Relaxed structures: Sr2CuO4

A uniaxial stress strained Sr2CuO4 along [001]. Positive strain is tensile. Indices refer to the conventional cell of the ordered crystal (I4/mmm). The atoms and the rest of the lattice relaxed, so that the only stress is the imposed one.

Sr2CuO4 (I4/mmm), -3% uniaxial strain along [001], relaxed in LDA (VASP):
{"group": "I4/mmm", "cell": {"a": 3.823, "c": 11.707}, "sites": [["Cu", "2a", 0, 0, 0], ["O", "4c", 0, 0.5, 0], ["O", "4e", 0, 0, 0.1584], ["Sr", "4e", 0, 0, 0.3587]]}

Sr2CuO4 (I4/mmm), -1.5% uniaxial strain along [001], relaxed in LDA (VASP):
{"group": "I4/mmm", "cell": {"a": 3.807, "c": 11.888}, "sites": [["Cu", "2a", 0, 0, 0], ["O", "4c", 0, 0.5, 0], ["O", "4e", 0, 0, 0.1578], ["Sr", "4e", 0, 0, 0.3586]]}

Sr2CuO4 (I4/mmm), +1.5% uniaxial strain along [001], relaxed in LDA (VASP):
{"group": "I4/mmm", "cell": {"a": 3.779, "c": 12.25}, "sites": [["Cu", "2a", 0, 0, 0], ["O", "4c", 0, 0.5, 0], ["O", "4e", 0, 0, 0.1565], ["Sr", "4e", 0, 0, 0.3589]]}

Sr2CuO4 (I4/mmm), +3% uniaxial strain along [001], relaxed in LDA (VASP):
{"group": "I4/mmm", "cell": {"a": 3.766, "c": 12.431}, "sites": [["Cu", "2a", 0, 0, 0], ["O", "4c", 0, 0.5, 0], ["O", "4e", 0, 0, 0.1558], ["Sr", "4e", 0, 0, 0.3593]]}

Sr2CuO4 (I4/mmm), +3% uniaxial strain along [001], other dimensions held, relaxed in LDA (VASP):
{"group": "I4/mmm", "cell": {"a": 3.792, "c": 12.431}, "sites": [["Cu", "2a", 0, 0, 0], ["O", "4c", 0, 0.5, 0], ["O", "4e", 0, 0, 0.1555], ["Sr", "4e", 0, 0, 0.3597]]}
